Relaxed structures from a DFT study of Na on Ba's site in BaTiO3 (P4mm)

They can include metastable forms and reference structures, such as a clean host or a free molecule. Learned potentials proposed many of the starting structures, and made any amorphous part.

A periodic cell (Ba11NaO36Ti12, charge -1), relaxed in r2SCAN:
60
Lattice="-3.972 -7.944 -4.1134 3.972 -7.944 4.1134 -7.944 3.972 4.1134" pbc="T T T"
Na -3.895 -7.924 -3.747
O -2.024 -7.962 -2.085
O -4.004 -5.97 -2.078
Ti -1.965 -9.882 -1.951
Ti -5.895 -5.983 -1.959
Ti -1.96 -5.936 -1.947
O -2 -9.925 -0.088
O -5.969 -5.965 -0.1
O -1.998 -5.966 -0.089
O -1.981 -1.971 -0.062
Ba -7.943 -3.974 0.046
Ba -3.968 -3.971 0.044
Ba -3.965 -11.909 0.051
Ba 0.017 -11.912 0.06
Ba -7.935 -7.94 0.05
Ba -3.974 -7.949 0.059
Ba 0.011 -7.938 0.051
Ba 0.019 -3.958 0.059
O -2.005 -11.911 2.023
O 1.964 -11.931 2.042
O -5.99 -7.949 2.045
O -2.014 -7.943 2.026
O -7.987 -5.954 2.03
O -4.01 -5.956 2.029
O -0.032 -5.966 2.047
O -5.984 -3.977 2.022
O -2.003 -3.97 2.016
O 1.967 -3.998 2.043
O -7.988 -1.998 2.031
O -4.009 -1.981 2.024
O -0.029 -1.98 2.033
O -5.99 -0.002 2.043
O -2.001 0.004 2.027
O -4.022 -9.935 2.052
O -0.035 -9.925 2.051
Ti -5.953 -9.957 2.224
Ti -1.942 -9.933 2.181
Ti 2.067 -9.858 2.227
Ti -5.922 -5.954 2.18
Ti -1.938 -5.952 2.178
Ti 2.063 -5.958 2.225
Ti -5.916 -1.968 2.176
Ti -1.92 -1.961 2.153
O -2.001 -9.926 4.031
O -5.966 -5.952 4.023
O -2.002 -5.952 4.018
O -5.966 -1.992 4.018
O -1.995 -1.985 4.002
O -5.984 2 4.049
O -5.991 -9.952 4.051
O 1.99 -5.965 4.052
Ba -3.965 -7.942 4.162
Ba 0.018 -7.93 4.173
Ba -3.955 -3.962 4.168
O -4.001 -5.972 6.136
O -5.991 -3.98 6.131
O -2 -3.975 6.131
O -3.996 -1.974 6.135
O -0.05 -5.957 6.157
Ti -1.974 -5.912 6.335

A periodic cell (Ba11NaO36Ti12, charge +1), relaxed in r2SCAN:
60
Lattice="-3.972 -7.944 -4.1134 3.972 -7.944 4.1134 -7.944 3.972 4.1134" pbc="T T T"
O -4.049 -6.034 -2.089
O -3.992 -9.945 -2.003
O -1.983 -7.965 -2.007
O -2.006 -3.981 -2.027
Ti -6.108 -5.918 -1.815
Ba -0.028 -11.879 -0.025
Ba -4.008 -7.966 -0.001
Ba -0.061 -7.938 -0.031
Ba -8.02 -3.946 -0.013
Ba -3.969 -3.94 -0.021
O -2.008 -9.932 0.111
O -9.947 -5.97 0.106
O -5.982 -5.951 0.069
O -2.039 -5.959 0.065
O -5.952 -1.979 0.079
O -1.982 -1.933 0.076
O -5.969 -9.965 0.156
O -0.898 -14.206 0.798
Ti -10.019 -5.856 1.931
Ti -2.048 -5.907 1.931
Ti -5.913 -1.967 1.928
Ti -9.841 -1.947 1.914
Ti -1.96 -1.881 1.919
Ti -6.067 -9.969 1.998
Ti -2.07 -9.884 1.961
O -2.001 -11.972 2.097
O -5.976 -11.925 2.128
O -3.956 -9.939 2.109
O 0.038 -9.92 2.091
O -1.982 -7.961 2.099
O -5.974 -7.915 2.108
O 2.011 -7.919 2.132
O -7.94 -5.961 2.087
Ti -6.034 -5.95 2.081
O -3.963 -5.955 2.08
O 0.044 -5.986 2.133
O -5.986 -3.976 2.078
O -1.98 -4 2.078
O -7.98 -1.989 2.061
O -4.008 -2.021 2.064
O -5.967 0.001 2.089
O 1.97 -4.059 2.154
O -2.102 -0.068 2.244
Ba -3.987 -7.924 4.062
Ba -0.004 -7.923 4.08
Ba -3.98 -3.969 4.054
Ba -0.041 -3.949 4.084
O -5.998 -1.985 4.128
Ba -7.989 0.048 4.063
Ba -4.029 -0.015 4.132
O -5.976 -9.92 4.208
O -5.97 -5.921 4.177
O -2.009 -5.944 4.221
Ti -5.996 -1.97 5.922
O 0.023 -5.964 6.129
Ti -6.012 -5.882 6.106
Ti -2.102 -5.942 6.069
O -3.975 -5.952 6.198
O -3.996 -2.003 6.19
Na -3.927 -4.048 7.846

A periodic cell (Ba25NaO78Ti26, charge -1), relaxed in r2SCAN:
130
Lattice="11.9159 3.972 0 0 11.9159 -4.1134 3.972 0 12.3402" pbc="T T T"
Na 0.323 11.898 -3.925
Ti 10.04 13.967 -2.068
Ti 6.022 9.949 -2.01
Ti 9.996 9.979 -2.032
O 1.971 11.918 -1.97
O 5.957 7.939 -1.872
O 1.981 7.953 -1.928
Ti 2.055 9.949 -1.863
O 3.96 9.937 -1.919
O 7.949 9.926 -1.876
O 11.907 9.926 -1.878
O 5.962 11.896 -1.869
O 9.943 11.921 -1.914
O 7.944 13.898 -1.913
O 11.89 13.915 -1.945
O 1.988 9.948 0.036
O 1.976 1.973 0.058
Ba 4.004 3.965 0.127
Ba 7.966 3.981 0.102
O 9.945 5.946 0.138
Ba 11.975 7.939 0.118
Ba 4.002 7.971 0.13
Ba 7.96 7.967 0.109
Ba 7.961 11.936 0.104
Ba 11.963 11.928 0.108
O 5.973 1.977 0.248
O 2.002 5.972 0.231
O 5.961 5.953 0.231
O 9.951 9.931 0.226
Ba 4.021 11.923 0.162
O 9.959 13.909 0.201
O 5.972 9.921 0.258
Ti 6.042 2.005 2.115
Ti 2.052 5.946 2.08
Ti 10.036 5.944 2.051
Ti 6.029 5.985 2.083
Ti 9.99 9.94 2.076
Ti 9.979 13.912 2.06
O 3.943 1.973 2.19
O 1.978 3.975 2.185
O 5.951 3.951 2.233
O 9.915 3.966 2.209
O 7.931 5.941 2.2
O 11.883 5.947 2.173
O 3.951 5.954 2.238
O 5.96 7.913 2.232
O 9.939 7.917 2.196
O 1.984 7.966 2.204
O 3.945 9.935 2.205
O 7.96 9.921 2.23
O 11.909 9.93 2.233
Ti 6.027 9.967 2.163
O 5.971 11.895 2.222
O 9.942 11.915 2.218
O 11.913 13.907 2.2
Ti 2.059 1.953 2.264
Ti 2.043 9.936 2.304
O 1.98 1.973 4.153
Ba 4.006 3.951 4.238
Ba 7.962 3.963 4.209
Ba 11.964 3.972 4.232
Ba 11.959 7.938 4.22
Ba 4.03 7.962 4.237
Ba 7.964 7.961 4.213
Ba 7.953 11.925 4.234
Ba 11.946 11.923 4.224
O 13.907 13.912 4.221
O 5.972 1.984 4.343
O 5.976 5.948 4.339
O 9.948 5.95 4.312
O 5.969 9.92 4.295
O 9.957 9.923 4.343
O 13.914 9.935 4.345
Ba 4.052 11.925 4.279
O 9.952 13.899 4.351
Ti 6.016 5.981 6.188
Ti 9.977 5.966 6.17
Ti 9.986 9.942 6.191
Ti 13.963 9.96 6.19
Ti 9.996 13.914 6.2
O 3.942 1.978 6.307
Ti 6.026 2.017 6.307
O 7.969 1.984 6.325
O 5.968 3.973 6.332
O 9.934 3.968 6.333
O 13.895 3.974 6.293
O 3.967 5.947 6.345
O 7.948 5.949 6.336
O 11.9 5.954 6.316
O 5.965 7.915 6.326
O 9.935 7.934 6.336
O 13.902 7.922 6.315
O 3.934 9.928 6.295
O 7.954 9.927 6.329
O 11.915 9.921 6.346
O 5.971 11.917 6.296
O 9.934 11.901 6.347
O 13.909 11.91 6.33
O 11.904 13.896 6.334
Ti 14.005 13.975 6.348
Ti 13.963 5.967 6.422
Ti 6.029 9.979 6.35
O 5.967 1.991 8.324
Ba 7.963 3.956 8.343
Ba 11.928 3.982 8.35
O 13.909 5.949 8.329
Ba 4.037 7.975 8.33
Ba 7.971 7.962 8.337
Ba 11.945 7.95 8.343
O 5.957 9.945 8.288
Ba 11.938 11.92 8.323
Ba 4.028 3.97 8.355
Ba 7.965 11.917 8.371
O 13.918 13.918 8.368
O 5.978 5.956 8.46
O 9.939 5.959 8.47
O 9.955 9.924 8.478
O 13.92 9.925 8.468
Ti 6.025 5.96 10.305
Ti 9.988 5.976 10.314
O 3.937 1.981 10.4
O 7.934 1.979 10.44
O 5.957 3.977 10.439
O 13.878 3.955 10.393
O 11.9 5.951 10.446
O 13.908 7.902 10.443
Ti 6.024 1.971 10.512
O 9.924 3.959 10.466
O 7.93 5.962 10.466
Ti 14.002 5.974 10.476

A periodic cell (Ba25NaO78Ti26, charge +1), relaxed in r2SCAN:
130
Lattice="11.9159 3.972 0 0 11.9159 -4.1134 3.972 0 12.3402" pbc="T T T"
O 5.972 13.891 -4.015
Ti 1.941 9.942 -2.182
Ti 9.916 9.995 -2.153
Ti 9.945 13.958 -2.21
Ti 5.926 9.915 -2.149
O 1.98 7.912 -2.012
O 5.929 7.924 -2
O 3.97 9.923 -2.014
O 7.962 9.884 -2.004
O 11.913 9.918 -1.993
O 1.977 11.901 -2.015
O 5.974 11.898 -2.009
O 9.936 11.892 -2.02
O 7.962 13.891 -2.03
O 11.918 13.884 -2.008
O 1.921 1.929 0.038
Ba 3.974 3.968 0.008
Ba 7.951 3.977 0.011
Ba 3.953 7.94 -0.024
Ba 11.899 7.935 0.024
Ba 7.896 7.973 0.008
Ba 3.965 11.91 -0.043
Ba 7.943 11.924 -0.033
Ba 11.908 11.916 -0.017
O 1.979 5.942 0.107
O 5.947 5.948 0.119
O 9.823 6.032 0.13
O 1.981 9.924 0.116
O 5.947 9.932 0.113
O 9.924 9.922 0.114
O 9.93 13.899 0.121
Ti 1.916 1.923 1.888
Ti 5.942 1.973 1.942
Ti 9.924 5.94 1.922
Ti 1.982 5.925 1.95
Ti 5.959 5.951 1.961
Ti 1.98 9.904 1.95
Ti 5.945 9.933 1.956
Ti 9.921 9.914 1.957
Ti 9.93 13.889 1.951
O 3.967 1.955 2.059
O 1.981 3.943 2.075
O 5.954 3.952 2.102
O 9.925 3.966 2.093
O 3.965 5.94 2.105
O 7.929 5.945 2.13
O 11.915 5.956 2.091
O 1.986 7.932 2.106
O 5.956 7.938 2.108
O 9.923 7.95 2.127
O 3.972 9.918 2.102
O 7.941 9.93 2.108
O 11.918 9.913 2.101
O 5.956 11.909 2.11
O 9.936 11.912 2.111
O 11.922 13.895 2.113
O 13.899 15.879 2.111
Ba 3.959 3.937 4.057
Ba 7.939 3.957 4.083
Ba 11.903 3.96 4.07
Ba 3.989 7.92 4.067
Ba 7.937 7.94 4.094
Ba 11.906 7.922 4.076
Ba 3.981 11.892 4.059
Ba 7.964 11.899 4.068
Ba 11.932 11.889 4.07
O 1.973 1.963 4.228
O 5.953 1.972 4.222
O 5.945 5.94 4.225
O 9.928 5.941 4.238
O 5.958 9.93 4.246
O 9.933 9.932 4.232
O 13.905 9.908 4.226
O 9.964 13.899 4.247
O 13.918 13.895 4.261
Ti 5.945 1.979 6.056
Ti 9.919 5.941 6.064
Ti 13.892 5.917 6.057
Ti 5.955 5.961 6.06
Ti 13.904 9.847 6.062
Ti 9.926 9.918 6.067
Ti 5.956 9.965 6.091
Ti 13.998 13.768 6.102
Ti 10.06 13.904 6.079
O 3.966 1.98 6.214
O 7.936 1.976 6.241
O 5.955 3.954 6.223
O 9.933 3.964 6.233
O 3.964 5.941 6.226
O 7.938 5.944 6.219
O 11.916 5.95 6.229
O 5.954 7.926 6.229
O 9.93 7.943 6.222
O 13.896 7.938 6.216
O 3.982 9.927 6.231
O 7.958 9.933 6.23
O 11.928 9.929 6.221
O 5.994 11.906 6.242
O 9.97 11.934 6.23
O 13.914 11.916 6.227
O 11.976 13.983 6.234
Ba 3.985 3.974 8.173
Ba 7.938 3.961 8.182
Ba 11.919 3.965 8.17
Ba 3.994 7.932 8.204
Ba 7.921 7.93 8.191
Ba 11.874 7.957 8.17
Ba 7.96 11.877 8.223
Ba 11.917 11.898 8.215
O 9.902 5.944 8.349
O 5.945 9.925 8.337
O 9.931 9.917 8.349
O 13.902 9.91 8.347
Na 4.12 11.691 8.297
O 13.929 13.895 8.31
O 5.888 1.957 8.433
O 5.95 5.918 8.366
O 13.9 5.977 8.367
Ti 9.846 5.941 10.184
Ti 5.908 5.962 10.204
Ti 13.707 6.081 10.197
Ti 6.18 1.94 10.263
O 7.976 1.986 10.331
O 9.926 3.957 10.346
O 7.92 5.899 10.348
O 11.865 5.945 10.332
O 5.844 3.868 10.378
O 14.015 4.05 10.417
O 13.994 7.9 10.351
O 15.237 4.893 10.588

A periodic cell (Ba11NaO36Ti12, charge -1), relaxed in r2SCAN:
60
Lattice="-3.972 -7.944 -4.1134 3.972 -7.944 4.1134 -7.944 3.972 4.1134" pbc="T T T"
Ti -2.09 -9.918 -2.158
Ti -5.995 -5.98 -2.16
Ti -2.094 -6.022 -2.158
O -2.005 -11.886 -1.982
O -3.987 -9.943 -1.962
O -5.982 -7.945 -1.95
O -1.989 -7.935 -1.953
O -7.942 -5.956 -1.981
O -3.98 -5.939 -1.959
O -2.005 -3.953 -1.982
Ba -0.055 -11.931 -0.004
Ba -4.011 -7.945 0.001
Ba -0.045 -7.941 0.007
Ba -8.003 -3.987 0.004
Ba -4.011 -3.97 0.012
Ba -0.048 -3.97 -0.013
O -1.996 -13.908 0.128
O -2.009 -5.958 0.148
O -9.97 -5.95 0.125
O -5.98 -1.987 0.146
O -1.989 -1.963 0.117
O -5.983 -9.929 0.167
O -2.012 -9.925 0.157
O -5.977 -5.961 0.152
Ti -2.015 -1.932 1.942
Ti -6.044 -9.944 2.016
Ti -2.05 -9.924 2
Ti -6.033 -5.956 1.994
Ti 1.942 -5.997 2.013
Ti -2.046 -5.939 1.992
Ti -6.026 -1.977 1.999
O -5.983 -11.92 2.149
O -1.998 -11.926 2.138
O -7.956 -9.937 2.141
O -0.003 -9.924 2.142
O 1.986 -7.923 2.143
O -3.972 -5.961 2.142
O -0.002 -5.955 2.139
O -7.947 -5.95 2.131
O -5.968 -3.97 2.148
O -1.992 -3.975 2.129
O -7.943 -1.989 2.12
O -3.962 -1.981 2.124
O -5.974 -0.004 2.147
O -3.981 -9.94 2.154
O -1.997 -7.95 2.154
O -5.979 -7.947 2.156
Ba -4.013 -7.931 4.125
Ba -0.019 -7.929 4.12
Ba -4.007 -3.966 4.11
Ba -0.035 -3.969 4.117
Ba -4.017 0.001 4.119
O -5.997 -9.94 4.241
O -5.987 -5.947 4.259
O -2.008 -5.947 4.269
O -5.981 -1.985 4.266
Ti -6.002 -5.972 6.117
Ti -2.068 -5.928 6.126
O -3.982 -5.941 6.252
Na -4.054 -3.986 7.899

A periodic cell (Ba25NaO78Ti26, charge -1), relaxed in r2SCAN:
130
Lattice="11.9159 3.972 0 0 11.9159 -4.1134 3.972 0 12.3402" pbc="T T T"
Ti 5.917 9.931 -2.166
Ti 9.907 9.933 -2.164
Ti 1.912 9.96 -2.209
Ti 9.932 13.941 -2.207
O 5.94 7.943 -2.007
O 1.965 7.95 -2.026
O 3.957 9.935 -2.024
O 7.926 9.931 -2.011
O 11.898 9.931 -2.011
O 1.985 11.919 -1.996
O 5.944 11.916 -2.012
O 9.918 11.921 -2.026
O 7.937 13.907 -2.029
O 11.906 13.893 -1.998
Ba 3.943 3.964 -0.034
Ba 7.938 3.969 -0.036
Ba 7.929 7.945 -0.035
Ba 11.891 7.923 -0.041
Ba 3.939 7.95 -0.043
Ba 3.95 11.915 -0.039
Ba 7.93 11.925 -0.046
Ba 11.895 11.916 -0.039
O 1.952 1.969 0.082
O 5.941 1.983 0.101
O 9.928 5.941 0.089
O 1.964 5.961 0.104
O 5.936 5.959 0.106
O 1.963 9.933 0.119
O 5.939 9.93 0.112
O 9.912 9.935 0.109
O 9.915 13.904 0.122
Ti 1.91 1.93 1.902
Ti 5.923 1.983 1.943
Ti 1.963 5.935 1.946
Ti 9.934 5.924 1.909
Ti 5.94 5.954 1.947
Ti 1.962 9.923 1.953
Ti 5.936 9.929 1.957
Ti 9.911 9.919 1.951
Ti 9.908 13.897 1.956
O 3.961 1.981 2.086
O 1.965 3.971 2.087
O 5.941 3.974 2.101
O 9.904 3.97 2.12
O 3.958 5.957 2.099
O 7.937 5.955 2.088
O 11.907 5.969 2.116
O 1.967 7.942 2.107
O 5.943 7.942 2.104
O 9.917 7.937 2.091
O 3.957 9.928 2.104
O 7.928 9.928 2.105
O 11.897 9.929 2.102
O 5.94 11.914 2.107
O 9.91 11.912 2.11
O 11.898 13.9 2.111
Ba 3.943 3.958 4.069
Ba 7.922 3.967 4.076
Ba 11.894 3.968 4.068
Ba 3.948 7.942 4.081
Ba 7.926 7.94 4.08
Ba 11.894 7.936 4.078
Ba 3.949 11.911 4.085
Ba 7.917 11.913 4.088
Ba 11.9 11.915 4.087
O 1.963 1.978 4.234
O 5.939 1.984 4.226
O 5.94 5.954 4.221
O 9.914 5.951 4.234
O 5.937 9.928 4.231
O 9.912 9.923 4.224
O 13.882 9.923 4.224
O 9.911 13.898 4.23
O 13.887 13.903 4.236
Ti 5.934 1.985 6.071
Ti 13.877 5.949 6.068
Ti 5.932 5.964 6.066
Ti 9.907 5.952 6.069
Ti 9.895 9.925 6.069
Ti 13.877 9.922 6.068
Ti 5.9 9.956 6.087
Ti 9.894 13.897 6.074
Ti 13.889 13.909 6.087
O 3.955 1.982 6.219
O 7.925 1.984 6.222
O 5.937 3.969 6.221
O 9.91 3.969 6.228
O 13.883 3.968 6.225
O 3.952 5.952 6.216
O 7.925 5.954 6.221
O 11.898 5.952 6.226
O 5.936 7.938 6.221
O 9.914 7.94 6.223
O 13.883 7.941 6.221
O 3.962 9.939 6.215
O 7.934 9.93 6.221
O 11.902 9.926 6.217
O 5.935 11.911 6.214
O 9.918 11.913 6.221
O 13.889 11.918 6.222
O 11.907 13.906 6.223
Na 3.917 11.9 7.887
Ba 3.949 3.966 8.201
Ba 7.913 3.962 8.208
Ba 11.898 3.964 8.201
Ba 7.917 7.947 8.196
Ba 11.9 7.938 8.203
Ba 3.948 7.96 8.19
Ba 7.899 11.91 8.189
Ba 11.898 11.916 8.197
O 5.934 1.98 8.347
O 5.936 5.954 8.334
O 9.909 5.956 8.343
O 13.886 5.952 8.348
O 5.925 9.941 8.31
O 9.914 9.929 8.332
O 13.884 9.926 8.331
O 13.904 13.921 8.311
Ti 5.898 1.961 10.204
Ti 13.893 5.926 10.2
Ti 5.93 5.96 10.178
Ti 9.906 5.954 10.184
O 3.963 1.975 10.33
O 7.934 1.978 10.337
O 5.936 3.973 10.336
O 9.912 3.972 10.336
O 13.901 3.98 10.334
O 7.926 5.959 10.331
O 11.902 5.954 10.335
O 13.889 7.947 10.336

A periodic cell (Ba11NaO36Ti12, charge +1), relaxed in r2SCAN:
60
Lattice="-3.972 -7.944 -4.1134 3.972 -7.944 4.1134 -7.944 3.972 4.1134" pbc="T T T"
O -4.624 -7.072 -2.292
Ti -6.147 -5.814 -2.249
O -1.979 -11.898 -2.041
O -3.969 -9.92 -1.978
O -5.869 -7.856 -2.001
O -7.973 -5.937 -1.998
O -2.102 -4.104 -1.984
O -1.944 -7.936 -1.931
O -2.119 -13.769 0.038
Ba -7.949 -7.908 0.01
Ba -7.962 -3.954 -0.02
Ba -3.957 -3.959 0.004
Ba -3.978 -7.991 0.07
O -2.037 -5.972 0.066
O -9.95 -5.896 0.112
O -5.922 -5.934 0.109
O -5.912 -1.965 0.132
O -1.941 -1.981 0.09
O -5.975 -9.911 0.174
O -1.966 -9.93 0.153
Ti -1.991 -5.972 1.931
Ti -9.969 -5.846 1.928
Ti -1.911 -2.056 1.897
Ti -6.031 -9.944 2.02
Ti -1.986 -9.881 1.976
Ti -5.963 -5.931 1.953
Ti -9.711 -1.992 1.983
Ti -5.84 -1.928 1.967
O -5.985 -11.914 2.118
O -1.864 -11.949 2.129
O -3.917 -9.963 2.149
O -7.944 -9.922 2.149
O 0.021 -9.907 2.138
O 2.008 -7.953 2.132
O -5.938 -7.931 2.137
O -1.974 -7.92 2.113
O -7.909 -5.941 2.092
O -3.934 -5.937 2.11
O -0.024 -5.938 2.056
O -5.908 -3.931 2.114
O -1.976 -3.93 2.078
O -7.901 -1.969 2.087
O -3.885 -1.887 2.092
O -5.941 0.002 2.124
Ba -7.93 -7.918 4.071
Ba -3.978 -7.912 4.084
Ba 0.016 -7.905 4.065
Ba -7.9 -3.966 4.103
Ba -3.988 -3.943 4.102
Ba -0.046 -3.909 4.064
Ba -7.908 0.027 4.078
O -1.99 -5.932 4.237
O -5.93 -1.968 4.24
O -6.011 -9.975 4.274
O -5.952 -5.949 4.266
Ti -5.969 -5.851 6.123
Ti -2.076 -5.907 6.088
Ti -5.955 -1.897 6.109
O -3.973 -5.991 6.217
Na -3.904 -3.95 7.933

A periodic cell (Ba11NaO36Ti12, charge +1), relaxed in HSE06:
60
Lattice="-3.972 -7.944 -4.1134 3.972 -7.944 4.1134 -7.944 3.972 4.1134" pbc="T T T"
Ti -5.97 -5.96 -2.221
O -3.924 -9.945 -1.986
O -5.931 -7.923 -2.025
O -1.975 -7.93 -2.021
O -7.923 -5.946 -1.969
O -3.936 -5.922 -2.038
Ba -3.985 -7.917 -0.073
Ba -7.899 -3.975 -0.031
Ba -3.998 -3.96 -0.028
O -2.077 -13.794 0.147
O -1.94 -9.898 0.143
O -9.94 -5.943 0.128
O -2.006 -5.949 0.108
O -5.936 -1.956 0.13
O -1.962 -1.964 0.09
O -6.022 -9.925 0.244
O -5.939 -5.975 0.166
Ti -1.846 -9.89 1.934
Ti -9.986 -5.893 1.899
Ti -2.067 -5.932 1.897
Ti 1.783 -5.803 1.915
Ti -10.015 -2.066 1.855
Ti -6.002 -1.906 1.931
Ti -2.009 -1.944 1.864
Ti -5.711 -9.918 2.027
Ti -6.016 -5.909 1.959
O -5.912 -11.906 2.143
O -1.936 -11.856 2.128
O -3.931 -9.896 2.099
O 0.07 -9.833 2.106
O -9.826 -7.958 2.11
O -1.961 -7.928 2.112
O -3.955 -5.986 2.115
O -7.925 -5.934 2.107
O -0.037 -5.929 2.092
O -5.939 -3.997 2.11
O -1.984 -3.958 2.081
O -7.933 -1.976 2.061
O -3.919 -1.957 2.079
O -5.952 -0.008 2.106
O -6.055 -8.036 2.173
O 2.091 -7.817 2.168
Ba -7.942 -3.936 4.029
Ba -3.961 -3.942 4.024
Ba -7.978 0.04 4.028
Ba -3.947 0.038 4.027
Ba -7.949 -7.927 4.103
Ba -3.923 -7.907 4.073
Ba -0.002 -7.891 4.104
Ba -0.028 -3.922 4.08
Na -7.842 3.767 4.124
O -6.009 -9.957 4.169
O -5.97 -1.929 4.231
O -5.94 -5.94 4.257
O -1.975 -5.911 4.283
Ti -5.875 -6.075 6.056
Ti -1.989 -5.852 6.079
O -5.945 -7.916 6.181
O -3.969 -5.942 6.222
O -4.661 -3.02 6.422

A periodic cell (Ba11NaO36Ti12, charge -1), relaxed in HSE06:
60
Lattice="-3.972 -7.944 -4.1134 3.972 -7.944 4.1134 -7.944 3.972 4.1134" pbc="T T T"
Ti -6.002 -5.978 -2.179
Ti -2.103 -6.026 -2.177
O -2.002 -11.888 -1.973
O -7.935 -5.96 -1.975
O -1.998 -3.95 -1.973
O -3.983 -9.94 -1.946
O -5.985 -7.944 -1.945
O -1.988 -7.935 -1.946
O -3.976 -5.941 -1.947
Ba -0.053 -11.92 -0.016
Ba -4.021 -7.944 -0.002
Ba -0.042 -7.944 -0.008
Ba -7.997 -3.981 -0.025
Ba -4.01 -3.967 -0.006
Ba -0.047 -3.97 -0.02
O -9.962 -5.953 0.147
O -1.996 -1.966 0.148
O -2.006 -13.903 0.152
O -5.981 -9.927 0.2
O -2.014 -9.918 0.182
O -5.973 -5.961 0.186
O -2.009 -5.964 0.177
O -5.977 -1.987 0.165
Ti -10.043 -5.953 1.931
Ti -2.021 -1.933 1.928
Ti -6.051 -9.945 2
Ti -2.053 -9.924 1.977
Ti -6.039 -5.956 1.98
Ti -2.052 -5.938 1.972
Ti -6.034 -1.979 1.967
O -5.975 -11.92 2.141
O -1.988 -11.92 2.141
O -7.952 -9.925 2.135
O 1.975 -7.922 2.136
O -7.939 -5.945 2.134
O -1.99 -3.978 2.135
O -7.936 -1.991 2.13
O -3.958 -1.98 2.127
O -3.969 -9.935 2.161
O 0.004 -9.918 2.153
O -5.976 -7.942 2.169
O -1.999 -7.949 2.16
O -3.966 -5.96 2.153
O 0.002 -5.961 2.152
O -5.962 -3.971 2.151
O -5.978 -0.006 2.153
Ba -4.016 -7.943 4.11
Ba -0.035 -7.933 4.105
Ba -4.005 -3.961 4.087
Ba -0.04 -3.969 4.106
Ba -4.018 -0.002 4.1
O -5.992 -9.936 4.269
O -2.013 -5.951 4.293
O -5.98 -5.947 4.288
O -5.977 -1.988 4.283
Ti -6.009 -5.977 6.096
Ti -2.073 -5.928 6.102
Ti -6.009 -2.031 6.095
O -3.974 -5.952 6.244
Na -4.057 -3.986 7.877

A periodic cell (Ba11NaO36Ti12, net moment 1 μB), relaxed in HSE06:
60
Lattice="-3.972 -7.944 -4.1134 3.972 -7.944 4.1134 -7.944 3.972 4.1134" pbc="T T T"
Ti -5.927 -5.983 -2.184
O -2.003 -11.902 -1.975
O -3.986 -9.932 -1.966
O -5.978 -7.928 -1.95
O -1.994 -7.922 -1.961
O -7.959 -5.957 -1.988
O -3.972 -5.922 -1.954
O -1.946 -3.906 -1.975
Ba -0.056 -11.918 -0.027
Ba -4.025 -7.946 -0.004
Ba -0.06 -7.937 -0.013
Ba -7.996 -3.981 -0.017
Ba -4.014 -3.972 0.007
Ba -0.05 -3.974 0.016
O -1.984 -13.914 0.159
O -5.986 -9.938 0.203
O -2.029 -9.924 0.177
O -9.946 -5.959 0.162
O -5.981 -5.961 0.187
O -2.012 -5.96 0.176
O -5.986 -1.982 0.17
O -2.018 -1.965 0.158
Ti -10.043 -5.952 1.929
Ti -10.012 -2.065 1.933
Ti -2.027 -1.936 1.927
Ti -6.074 -9.929 1.996
Ti -2.096 -9.936 1.971
Ti 1.838 -9.931 1.967
Ti -6.055 -5.956 1.98
Ti -2.067 -5.949 1.974
Ti -6.033 -1.999 1.965
O -1.999 -11.925 2.139
O -7.953 -9.92 2.138
O -0.01 -9.923 2.142
O 2.028 -7.961 2.149
O 0.027 -5.984 2.147
O -7.942 -5.945 2.137
O -5.971 -3.957 2.138
O -1.993 -3.976 2.131
O -7.947 -1.991 2.13
O -3.978 -1.958 2.133
O -6.031 0.042 2.147
O -3.987 -9.963 2.158
O -5.982 -7.956 2.156
O -2.011 -7.957 2.151
O -3.964 -5.959 2.153
Ba -4.017 -7.947 4.085
Ba -0.022 -7.944 4.091
Ba -4.001 -3.961 4.077
Ba -0.032 -3.962 4.073
Ba -4.014 -0.011 4.106
O -5.994 -9.937 4.271
O -1.988 -5.955 4.275
O -5.999 -5.942 4.269
O -5.977 -1.993 4.285
Ti -1.899 -5.942 6.08
Ti -6.009 -2.015 6.088
O -3.984 -5.938 6.276
O -2.076 -4.024 6.27
Na -4.049 -3.939 8.007

A periodic cell (Ba11NaO36Ti12, charge +1), relaxed in DD-RSH-CAM:
60
Lattice="-3.972 -7.944 -4.1134 3.972 -7.944 4.1134 -7.944 3.972 4.1134" pbc="T T T"
Ti -5.969 -5.958 -2.225
O -3.92 -9.941 -2.001
O -5.936 -7.923 -2.028
O -1.974 -7.928 -2.03
O -7.919 -5.946 -1.965
O -3.928 -5.928 -2.044
Ba -3.99 -7.922 -0.079
Ba -7.88 -3.984 -0.026
Ba -4 -3.961 -0.032
O -2.014 -5.954 0.117
O -9.936 -5.946 0.132
O -5.93 -1.955 0.142
O -1.967 -1.968 0.085
O -2.091 -13.792 0.152
O -1.94 -9.898 0.152
O -5.934 -5.978 0.186
O -6.01 -9.928 0.28
Ti -10.014 -2.067 1.849
Ti -1.851 -9.889 1.933
Ti -9.986 -5.893 1.894
Ti -2.065 -5.933 1.895
Ti 1.763 -5.801 1.907
Ti -6.004 -1.897 1.932
Ti -2.012 -1.942 1.85
Ti -5.688 -9.91 2.048
Ti -6.009 -5.901 1.969
O -1.929 -11.858 2.127
O -3.917 -9.9 2.113
O 0.062 -9.845 2.099
O -9.847 -7.962 2.102
O -1.961 -7.927 2.111
O -3.947 -5.982 2.116
O -7.918 -5.936 2.106
O -0.048 -5.923 2.088
O -5.937 -3.998 2.114
O -1.983 -3.952 2.068
O -7.928 -1.983 2.057
O -3.912 -1.956 2.08
O -5.95 -0.01 2.106
O -5.899 -11.902 2.154
O -6.031 -8.036 2.189
O 2.059 -7.809 2.151
Ba -7.947 -3.943 4.021
Ba -3.954 -3.938 4.027
Ba -7.982 0.032 4.013
Ba -3.937 0.034 4.03
Ba -7.956 -7.927 4.096
Ba -3.911 -7.9 4.08
Ba -0.009 -7.895 4.106
Ba -0.029 -3.918 4.077
Na -7.844 3.765 4.077
O -5.994 -9.955 4.172
O -5.985 -1.926 4.234
O -5.937 -5.943 4.267
O -1.974 -5.907 4.307
Ti -5.88 -6.08 6.057
Ti -1.988 -5.84 6.091
O -5.945 -7.913 6.173
O -3.974 -5.944 6.22
O -4.705 -3.018 6.406
